Relaxed structures: ZrTiS6

Shear strain was applied to ZrTiS6 between [010] and [001]. The strain is the decrease of the right angle between them, in hundredths of a radian. Indices refer to the conventional cell of the ordered crystal (Pm). Only the atoms relaxed in the strained cells.

ZrTiS6 (Pm), relaxed in r2SCAN+D3(BJ) (our DFT code):
{"group": "Pm", "cell": {"a": 5.065, "b": 3.52, "c": 8.892, "beta": 97.24}, "sites": [["S", "1a", 0.2593, 0, 0.5436], ["S", "1a", 0.3763, 0, 0.1758], ["S", "1a", 0.9765, 0, 0.1791], ["S", "1b", 0.031, 0.5, 0.8308], ["S", "1b", 0.6234, 0.5, 0.8357], ["S", "1b", 0.7353, 0.5, 0.4392], ["Ti", "1b", 0.2153, 0.5, 0.3438], ["Zr", "1a", 0.7829, 0, 0.6518]]}

ZrTiS6 (Pm), relaxed in optB86b-vdW (VASP):
{"group": "Pm", "cell": {"a": 5.056, "b": 3.513, "c": 8.889, "beta": 97.15}, "sites": [["S", "1a", 0.2592, 0, 0.5445], ["S", "1a", 0.3788, 0, 0.1748], ["S", "1a", 0.9743, 0, 0.1783], ["S", "1b", 0.0336, 0.5, 0.8313], ["S", "1b", 0.6212, 0.5, 0.8372], ["S", "1b", 0.7352, 0.5, 0.4384], ["Ti", "1b", 0.2152, 0.5, 0.3433], ["Zr", "1a", 0.7826, 0, 0.6524]]}

ZrTiS6 (Pm), relaxed in r2SCAN+D3(BJ)-ATM (our DFT code):
{"group": "Pm", "cell": {"a": 5.076, "b": 3.524, "c": 8.943, "beta": 97.21}, "sites": [["S", "1a", 0.2593, 0, 0.5434], ["S", "1a", 0.3765, 0, 0.1777], ["S", "1a", 0.9774, 0, 0.1805], ["S", "1b", 0.0299, 0.5, 0.8294], ["S", "1b", 0.623, 0.5, 0.8336], ["S", "1b", 0.7356, 0.5, 0.4397], ["Ti", "1b", 0.2154, 0.5, 0.3447], ["Zr", "1a", 0.783, 0, 0.651]]}

ZrTiS6 (Pm), relaxed in HSE06+D3(BJ) (our DFT code):
{"group": "Pm", "cell": {"a": 4.966, "b": 3.472, "c": 8.692, "beta": 97.12}, "sites": [["S", "1a", 0.2587, 0, 0.544], ["S", "1a", 0.3785, 0, 0.1711], ["S", "1a", 0.9728, 0, 0.1759], ["S", "1b", 0.0357, 0.5, 0.8342], ["S", "1b", 0.6223, 0.5, 0.8421], ["S", "1b", 0.7346, 0.5, 0.4374], ["Ti", "1b", 0.215, 0.5, 0.3409], ["Zr", "1a", 0.7824, 0, 0.6544]]}

ZrTiS6 (Pm), +1.8% shear strain between [010] and [001], relaxed in r2SCAN+D3(BJ) (our DFT code):
8
Lattice="-0.0054 -0.6191 5.0268 3.5198 0.0318 -0.0001 0.0797 8.8916 -0.0327" pbc="T T T"
S 2.668 7.391 0.128
Ti 2.684 2.948 1.072
S 0.913 4.682 1.285
S 0.941 1.339 1.887
S 2.656 7.068 3.106
S 2.683 3.474 3.682
Zr 0.911 5.319 3.913
S 0.92 0.997 4.904

ZrTiS6 (Pm), +1.8% shear strain between [010] and [001], relaxed in rVV10 (our DFT code):
8
Lattice="-0.0054 -0.6053 5.0866 3.5622 0.0321 0 0.0807 8.9643 0.0001" pbc="T T T"
S 2.7 7.459 0.143
Ti 2.716 2.967 1.105
S 0.925 4.726 1.315
S 0.956 1.339 1.938
S 2.688 7.156 3.147
S 2.715 3.519 3.744
Zr 0.922 5.386 3.971
S 0.927 1.012 4.983

ZrTiS6 (Pm), +1.8% shear strain between [010] and [001], relaxed in optB86b-vdW (VASP):
8
Lattice="-0.0054 -0.6133 5.019 3.5129 0.0318 -0.0001 0.0796 8.8876 -0.023" pbc="T T T"
S 2.662 7.39 0.148
Ti 2.679 2.943 1.073
S 0.911 4.688 1.288
S 0.937 1.33 1.899
S 2.651 7.083 3.097
S 2.678 3.469 3.68
Zr 0.909 5.326 3.912
S 0.92 0.996 4.888

ZrTiS6 (Pm), +1.8% shear strain between [010] and [001], relaxed in r2SCAN+D3(BJ)-ATM (our DFT code):
8
Lattice="-0.0054 -0.622 5.0378 3.5238 0.032 -0.0001 0.0798 8.9432 -0.0316" pbc="T T T"
S 2.669 7.421 0.126
Ti 2.688 2.973 1.074
S 0.915 4.706 1.289
S 0.944 1.364 1.889
S 2.658 7.091 3.114
S 2.686 3.499 3.691
Zr 0.911 5.342 3.924
S 0.922 1.016 4.917

ZrTiS6 (Pm), +1.8% shear strain between [010] and [001], relaxed in HSE06+D3(BJ) (our DFT code):
8
Lattice="-0.0053 -0.6014 4.9292 3.4718 0.0311 -0.0001 0.0786 8.6925 -0.0254" pbc="T T T"
S 2.634 7.251 0.156
Ti 2.646 2.858 1.051
S 0.9 4.581 1.262
S 0.923 1.269 1.86
S 2.623 6.968 3.047
S 2.647 3.384 3.61
Zr 0.9 5.225 3.84
S 0.907 0.953 4.79

ZrTiS6 (Pm), +3.6% shear strain between [010] and [001], relaxed in r2SCAN+D3(BJ) (our DFT code):
8
Lattice="-0.0108 -0.6191 5.0268 3.5198 0.0636 -0.0002 0.1594 8.8916 -0.0327" pbc="T T T"
S 2.695 7.411 0.127
Ti 2.729 2.973 1.072
S 0.947 4.69 1.285
S 1.001 1.35 1.887
S 2.672 7.09 3.106
S 2.726 3.497 3.681
Zr 0.941 5.325 3.913
S 0.962 1.008 4.904

ZrTiS6 (Pm), +3.6% shear strain between [010] and [001], relaxed in rVV10 (our DFT code):
8
Lattice="-0.0109 -0.6053 5.0866 3.5622 0.0641 0 0.1614 8.9643 0.0001" pbc="T T T"
S 2.728 7.48 0.142
Ti 2.761 2.993 1.106
S 0.959 4.734 1.315
S 1.021 1.351 1.939
S 2.704 7.177 3.147
S 2.759 3.543 3.743
Zr 0.953 5.393 3.971
S 0.965 1.022 4.984

ZrTiS6 (Pm), +3.6% shear strain between [010] and [001], relaxed in optB86b-vdW (VASP):
8
Lattice="-0.0107 -0.6133 5.019 3.5129 0.0636 -0.0002 0.1591 8.8876 -0.023" pbc="T T T"
S 2.69 7.41 0.148
Ti 2.723 2.968 1.073
S 0.944 4.697 1.288
S 0.996 1.341 1.899
S 2.667 7.104 3.097
S 2.722 3.493 3.679
Zr 0.94 5.332 3.912
S 0.963 1.006 4.888

ZrTiS6 (Pm), +3.6% shear strain between [010] and [001], relaxed in r2SCAN+D3(BJ)-ATM (our DFT code):
8
Lattice="-0.0108 -0.622 5.0378 3.5238 0.064 -0.0002 0.1596 8.9432 -0.0316" pbc="T T T"
S 2.696 7.443 0.124
Ti 2.734 2.999 1.074
S 0.948 4.715 1.289
S 1.005 1.376 1.891
S 2.673 7.112 3.113
S 2.729 3.522 3.691
Zr 0.941 5.349 3.923
S 0.965 1.026 4.918

ZrTiS6 (Pm), +3.6% shear strain between [010] and [001], relaxed in HSE06+D3(BJ) (our DFT code):
8
Lattice="-0.0106 -0.6014 4.9292 3.4718 0.0622 -0.0002 0.1573 8.6925 -0.0254" pbc="T T T"
S 2.663 7.27 0.157
Ti 2.689 2.883 1.05
S 0.932 4.589 1.262
S 0.978 1.279 1.859
S 2.641 6.989 3.049
S 2.691 3.407 3.609
Zr 0.932 5.231 3.841
S 0.947 0.965 4.789

ZrTiS6 (Pm), +5.4% shear strain between [010] and [001], relaxed in r2SCAN+D3(BJ) (our DFT code):
8
Lattice="-0.0162 -0.6191 5.0268 3.5198 0.0954 -0.0004 0.2392 8.8916 -0.0327" pbc="T T T"
S 2.721 7.429 0.128
Ti 2.775 3 1.072
S 0.981 4.699 1.285
S 1.062 1.362 1.886
S 2.687 7.11 3.107
S 2.769 3.521 3.681
Zr 0.971 5.331 3.913
S 1.005 1.02 4.903

ZrTiS6 (Pm), +5.4% shear strain between [010] and [001], relaxed in rVV10 (our DFT code):
8
Lattice="-0.0163 -0.6053 5.0866 3.5622 0.0962 0 0.242 8.9643 0.0001" pbc="T T T"
S 2.755 7.497 0.143
Ti 2.807 3.02 1.106
S 0.993 4.743 1.315
S 1.083 1.364 1.938
S 2.719 7.198 3.148
S 2.802 3.566 3.742
Zr 0.983 5.398 3.97
S 1.009 1.035 4.983

ZrTiS6 (Pm), +5.4% shear strain between [010] and [001], relaxed in optB86b-vdW (VASP):
8
Lattice="-0.0161 -0.6133 5.019 3.5129 0.0954 -0.0002 0.2387 8.8876 -0.023" pbc="T T T"
S 2.716 7.428 0.148
Ti 2.768 2.995 1.074
S 0.977 4.706 1.288
S 1.056 1.354 1.899
S 2.682 7.124 3.097
S 2.765 3.516 3.678
Zr 0.97 5.338 3.911
S 1.007 1.019 4.888

ZrTiS6 (Pm), +5.4% shear strain between [010] and [001], relaxed in r2SCAN+D3(BJ)-ATM (our DFT code):
8
Lattice="-0.0162 -0.622 5.0378 3.5238 0.096 -0.0003 0.2394 8.9432 -0.0316" pbc="T T T"
S 2.72 7.461 0.124
Ti 2.78 3.025 1.075
S 0.982 4.724 1.289
S 1.068 1.388 1.891
S 2.687 7.132 3.113
S 2.772 3.545 3.69
Zr 0.969 5.355 3.923
S 1.01 1.038 4.918

ZrTiS6 (Pm), +5.4% shear strain between [010] and [001], relaxed in HSE06+D3(BJ) (our DFT code):
8
Lattice="-0.0159 -0.6014 4.9292 3.4718 0.0933 -0.0003 0.2359 8.6925 -0.0254" pbc="T T T"
S 2.691 7.288 0.155
Ti 2.732 2.909 1.051
S 0.965 4.598 1.262
S 1.029 1.293 1.861
S 2.659 7.007 3.047
S 2.734 3.429 3.609
Zr 0.963 5.237 3.839
S 0.993 0.976 4.79
